Relaxed structures: In3GaAl2As6

In In3GaAl2As6, every Al atom was replaced by B or Sb. Each began in the structure of In3GaAl2As6, and the atoms and the lattice relaxed within its symmetry.

In3GaAl2As6 (P3m1), relaxed in r2SCAN:
{"group": "P3m1", "cell": {"a": 4.164, "c": 20.466}, "sites": [["Al", "1b", "1/3", "2/3", 0], ["Al", "1c", "2/3", "1/3", 0.1575], ["As", "1a", 0, 0, 0.194], ["As", "1a", 0, 0, 0.7228], ["As", "1b", "1/3", "2/3", 0.3711], ["As", "1b", "1/3", "2/3", 0.8798], ["As", "1c", "2/3", "1/3", 0.0369], ["As", "1c", "2/3", "1/3", 0.5471], ["Ga", "1a", 0, 0, 0.8423], ["In", "1a", 0, 0, 0.3234], ["In", "1b", "1/3", "2/3", 0.4995], ["In", "1c", "2/3", "1/3", 0.6756]]}

In3GaAl2As6 (P3m1), relaxed in PBEsol:
{"group": "P3m1", "cell": {"a": 4.155, "c": 20.41}, "sites": [["Al", "1b", "1/3", "2/3", 0.0001], ["Al", "1c", "2/3", "1/3", 0.1577], ["As", "1a", 0, 0, 0.1941], ["As", "1a", 0, 0, 0.7227], ["As", "1b", "1/3", "2/3", 0.3711], ["As", "1b", "1/3", "2/3", 0.8795], ["As", "1c", "2/3", "1/3", 0.0369], ["As", "1c", "2/3", "1/3", 0.5471], ["Ga", "1a", 0, 0, 0.8426], ["In", "1a", 0, 0, 0.3234], ["In", "1b", "1/3", "2/3", 0.4995], ["In", "1c", "2/3", "1/3", 0.6755]]}

In3GaAl2As6 (P3m1), relaxed in r2SCAN+D4:
{"group": "P3m1", "cell": {"a": 4.15, "c": 20.402}, "sites": [["Al", "1b", "1/3", "2/3", 0], ["Al", "1c", "2/3", "1/3", 0.1574], ["As", "1a", 0, 0, 0.1939], ["As", "1a", 0, 0, 0.7229], ["As", "1b", "1/3", "2/3", 0.3711], ["As", "1b", "1/3", "2/3", 0.8798], ["As", "1c", "2/3", "1/3", 0.0369], ["As", "1c", "2/3", "1/3", 0.5472], ["Ga", "1a", 0, 0, 0.8425], ["In", "1a", 0, 0, 0.3232], ["In", "1b", "1/3", "2/3", 0.4995], ["In", "1c", "2/3", "1/3", 0.6756]]}

In3GaB2As6 (P3m1), relaxed in PBEsol:
{"group": "P3m1", "cell": {"a": 3.937, "c": 19.796}, "sites": [["As", "1a", 0, 0, 0.1719], ["As", "1a", 0, 0, 0.7376], ["As", "1b", "1/3", "2/3", 0.362], ["As", "1b", "1/3", "2/3", 0.903], ["As", "1c", "2/3", "1/3", 0.0383], ["As", "1c", "2/3", "1/3", 0.55], ["B", "1b", "1/3", "2/3", 0.0073], ["B", "1c", "2/3", "1/3", 0.1421], ["Ga", "1a", 0, 0, 0.86], ["In", "1a", 0, 0, 0.3044], ["In", "1b", "1/3", "2/3", 0.4926], ["In", "1c", "2/3", "1/3", 0.6808]]}

In3GaB2As6 (P3m1), relaxed in r2SCAN+D4:
{"group": "P3m1", "cell": {"a": 3.945, "c": 19.777}, "sites": [["As", "1a", 0, 0, 0.1726], ["As", "1a", 0, 0, 0.7374], ["As", "1b", "1/3", "2/3", 0.3623], ["As", "1b", "1/3", "2/3", 0.9022], ["As", "1c", "2/3", "1/3", 0.0381], ["As", "1c", "2/3", "1/3", 0.5501], ["B", "1b", "1/3", "2/3", 0.0065], ["B", "1c", "2/3", "1/3", 0.1419], ["Ga", "1a", 0, 0, 0.8596], ["In", "1a", 0, 0, 0.3051], ["In", "1b", "1/3", "2/3", 0.493], ["In", "1c", "2/3", "1/3", 0.681]]}

In3GaSb2As6 (P3m1), relaxed in PBEsol:
{"group": "P3m1", "cell": {"a": 4.557, "c": 18.773}, "sites": [["As", "1a", 0, 0, 0.1789], ["As", "1a", 0, 0, 0.7208], ["As", "1b", "1/3", "2/3", 0.3601], ["As", "1b", "1/3", "2/3", 0.8792], ["As", "1c", "2/3", "1/3", 0.0257], ["As", "1c", "2/3", "1/3", 0.5405], ["Ga", "1a", 0, 0, 0.8522], ["In", "1a", 0, 0, 0.3223], ["In", "1b", "1/3", "2/3", 0.5016], ["In", "1c", "2/3", "1/3", 0.6816], ["Sb", "1b", "1/3", "2/3", 0.0196], ["Sb", "1c", "2/3", "1/3", 0.1676]]}

In3GaSb2As6 (P3m1), relaxed in r2SCAN+D4:
{"group": "P3m1", "cell": {"a": 4.56, "c": 18.857}, "sites": [["As", "1a", 0, 0, 0.1803], ["As", "1a", 0, 0, 0.7203], ["As", "1b", "1/3", "2/3", 0.3608], ["As", "1b", "1/3", "2/3", 0.8787], ["As", "1c", "2/3", "1/3", 0.0268], ["As", "1c", "2/3", "1/3", 0.5406], ["Ga", "1a", 0, 0, 0.8507], ["In", "1a", 0, 0, 0.323], ["In", "1b", "1/3", "2/3", 0.5017], ["In", "1c", "2/3", "1/3", 0.6811], ["Sb", "1b", "1/3", "2/3", 0.0181], ["Sb", "1c", "2/3", "1/3", 0.168]]}

In3GaSb2As6 (P3m1), held on the lattice of In3GaAl2As6, relaxed in r2SCAN:
{"group": "P3m1", "cell": {"a": 4.164, "c": 20.457}, "sites": [["As", "1a", 0, 0, 0.226], ["As", "1a", 0, 0, 0.7074], ["As", "1b", "1/3", "2/3", 0.3864], ["As", "1b", "1/3", "2/3", 0.8461], ["As", "1c", "2/3", "1/3", 0.0375], ["As", "1c", "2/3", "1/3", 0.5469], ["Ga", "1a", 0, 0, 0.8224], ["In", "1a", 0, 0, 0.3497], ["In", "1b", "1/3", "2/3", 0.5097], ["In", "1c", "2/3", "1/3", 0.67], ["Sb", "1b", "1/3", "2/3", 0.9763], ["Sb", "1c", "2/3", "1/3", 0.1715]]}

In3GaSb2As6 (P3m1), held on the lattice of In3GaAl2As6, relaxed in PBEsol:
{"group": "P3m1", "cell": {"a": 4.156, "c": 20.406}, "sites": [["As", "1a", 0, 0, 0.2252], ["As", "1a", 0, 0, 0.7087], ["As", "1b", "1/3", "2/3", 0.3864], ["As", "1b", "1/3", "2/3", 0.8458], ["As", "1c", "2/3", "1/3", 0.0362], ["As", "1c", "2/3", "1/3", 0.5476], ["Ga", "1a", 0, 0, 0.8243], ["In", "1a", 0, 0, 0.3493], ["In", "1b", "1/3", "2/3", 0.5099], ["In", "1c", "2/3", "1/3", 0.6709], ["Sb", "1b", "1/3", "2/3", 0.9758], ["Sb", "1c", "2/3", "1/3", 0.1699]]}

In3GaSb2As6 (P3m1), held on the lattice of In3GaAl2As6, relaxed in r2SCAN+D4:
{"group": "P3m1", "cell": {"a": 4.15, "c": 20.393}, "sites": [["As", "1a", 0, 0, 0.2259], ["As", "1a", 0, 0, 0.7076], ["As", "1b", "1/3", "2/3", 0.3865], ["As", "1b", "1/3", "2/3", 0.8458], ["As", "1c", "2/3", "1/3", 0.0373], ["As", "1c", "2/3", "1/3", 0.5471], ["Ga", "1a", 0, 0, 0.8228], ["In", "1a", 0, 0, 0.3497], ["In", "1b", "1/3", "2/3", 0.5098], ["In", "1c", "2/3", "1/3", 0.6702], ["Sb", "1b", "1/3", "2/3", 0.976], ["Sb", "1c", "2/3", "1/3", 0.1712]]}
